Relaxed structures: SnBi2Te4

The amount of I in a sheet of SnBi2Te4 was varied, by putting it in place of one Te atom (6-fold site) in cells of 28 and 7 atoms. In each cell the atoms and the in-plane lattice relaxed.

I substituting for Te (6-fold site) in a sheet of SnBi2Te4, 6.25% I, spin-polarized, relaxed in PBEsol (GPAW):
28
Lattice="-8.8004 0 0 4.4002 -7.6214 0 0 0 24.6357" pbc="T T F"
Te -4.4 0 6.736
Te -2.187 -3.803 6.787
Te 2.187 -3.803 6.787
Te 0 -0.016 6.787
Bi -2.176 -6.365 8.414
Bi 2.176 -6.365 8.414
Bi -4.4 -2.513 8.414
Bi 0 -2.54 8.484
Te -4.4 -5.081 10.45
Te 0 -5.089 10.486
Te -6.593 -1.266 10.486
Te -2.207 -1.266 10.486
Sn -4.4 -7.536 12.222
Sn -6.527 -3.853 12.222
Sn -2.274 -3.853 12.222
Sn -4.4 0 12.357
Te -2.198 -6.352 14.164
Te 2.198 -6.352 14.164
Te -4.4 -2.538 14.164
I 0 -2.54 14.182
Bi -4.4 -5.081 16.166
Bi 0 -5.137 16.255
Bi -6.551 -1.242 16.255
Bi -2.249 -1.242 16.255
Te -4.4 -7.606 17.87
Te -6.587 -3.818 17.87
Te -2.213 -3.818 17.87
Te -4.4 0 17.932

I substituting for Te (6-fold site) in a sheet of SnBi2Te4, 25% I, relaxed in PBEsol (GPAW):
7
Lattice="-4.5026 0 0 2.2513 -3.8994 0 0 0 24.6357" pbc="T T F"
Te 0 0 6.832
Bi 0 -2.6 8.367
Te -2.251 -1.3 10.452
Sn 0 0 12.041
I 0 -2.6 14.188
Bi -2.251 -1.3 16.422
Te 0 0 17.922
